CuRhAl12 (R-3)

CuRhAl12 was derived from NiAl6 (R-3; itself made from Al by substitution) by replacing 50% of the Ni by Cu in an ordered pattern, then replacing Ni by Rh.

VASP relaxed the cell in r2SCAN, with PBE PAW potentials (Al, Cu, Rh_pv), a 500 eV cutoff, Gaussian smearing of 0.1 eV. A copy was also relaxed with the machine-learned potential MACE-MPA-0.

Computing times, on virtual CPUs of a shared Intel Xeon server
Method | k-points | One run
r2SCAN (VASP) | 6×6×6 | not given
r2SCAN (GPAW) | 6×6×6 | 5.7 min on 8 CPUs
TM (VASP) | 6×6×6 | not given
MACE-MPA-0 | n/a | under 1 s on 1 CPU
One run is the wall time to compute the 14-atom cell from scratch, at fixed geometry with those k-points, plus any analysis of its bands, orbitals and charges, which differs between methods.

The density of states is a broadened average over interpolated bands, and can be 20% or more from the value at the Fermi level itself.

Method | Formation energy (eV/atom) | Volume per atom (Å³) | Bulk modulus (GPa) | Density of states within 0.4 eV of E_F (states/eV per atom)
r2SCAN | −0.172 | 15.11 | n/a | 0.35
MACE-MPA-0 | −0.142 | 15.51 | 97 | n/a

It has no band gap in r2SCAN.

At 0 K, MACE-MPA-0 finds no imaginary vibration at the zone centre.

{"space_group": "R-3 (No. 148, hexagonal axes)", "abc_angstrom": [7.324, 7.324, 13.662], "angles": [90, 90, 120], "sites": [["Al", "18f", 0.1533, 0.4274, 0.0031], ["Al", "18f", 0.1887, 0.2412, 0.1682], ["Cu", "3a", 0, 0, 0], ["Rh", "3b", 0, 0, 0.5]]}